Pb2SiS4 (Ama2)

This crystal was modelled from Sr2SiS4 (Ama2; itself a constructed crystal) by replacing Sr by Pb.

We optimised the atoms and lattice with plane-wave HSE06 in our DFT code, keeping the symmetry. We then ran GLLB-SC (GPAW) on the result. For comparison we relaxed it with r2SCAN (our DFT code) and the machine-learned potential PET-OMAD-S.

Computing times, on virtual CPUs of a shared AMD EPYC server
Method | k-points | One run
HSE06 (our DFT code) | 3×4×4 | 2.4 min on 2 CPUs
r2SCAN (our DFT code) | 3×4×4 | 70 s on 1 CPU
GLLB-SC (GPAW) | 3×4×4 | not given
TASK (VASP) | 3×4×4 | not given
DD-RSH-CAM (our DFT code) | 2×2×2 | 76 s on 1 CPU
PET-OMAD-S | n/a | under 1 s on 1 CPU
One run is the wall time to compute the 14-atom cell from scratch, at fixed geometry with those k-points, plus any analysis of its bands, orbitals and charges, which differs between methods. One run of DD-RSH-CAM (our DFT code) leaves out the run for its permittivity.

Spin-orbit coupling is left out of the properties listed below, though the crystal holds Pb. The formation energy's elemental references include the S8 molecule.

Orthorhombic, Ama2 (No. 40), with a = 9.724 Å, b = 9.981 Å, c = 7.258 Å
Si 4b (3/4, 0.228, 0.463)
S 4b (1/4, 0.087, 0.817), 4b (3/4, 0.069, 0.265), 8c (0.072, 0.277, 0.133)
Pb 4a (0, 0, 0.008), 4b (1/4, 0.185, 0.429)

Si has 4 S at 2.13 to 2.14 Å.

At 0 K, HSE06 finds no imaginary vibration at the zone centre, though PET-OMAD-S finds a vibration that is very soft or unstable.

Property | HSE06 | r2SCAN | PET-OMAD-S | GLLB-SC
Band gap (eV) | 2.61 | 2.12 | n/a | 3.47
Formation energy (eV/atom) | −0.664 | −0.756 | −0.624 | n/a
Volume per atom (Å³) | 25.16 | 24.98 | 23.89 | n/a
Bulk modulus (GPa) | n/a | n/a | 35 | n/a
Harmonic-mean electron mass (m_e) | n/a | 0.935 | n/a | 1.072
Harmonic-mean hole mass (m_e) | n/a | 0.96 | n/a | 1.44

In HSE06 the gap is nearly direct.

A sample of this composition has been made, with a cell that fits P21/c (Iglesias et al., 1973).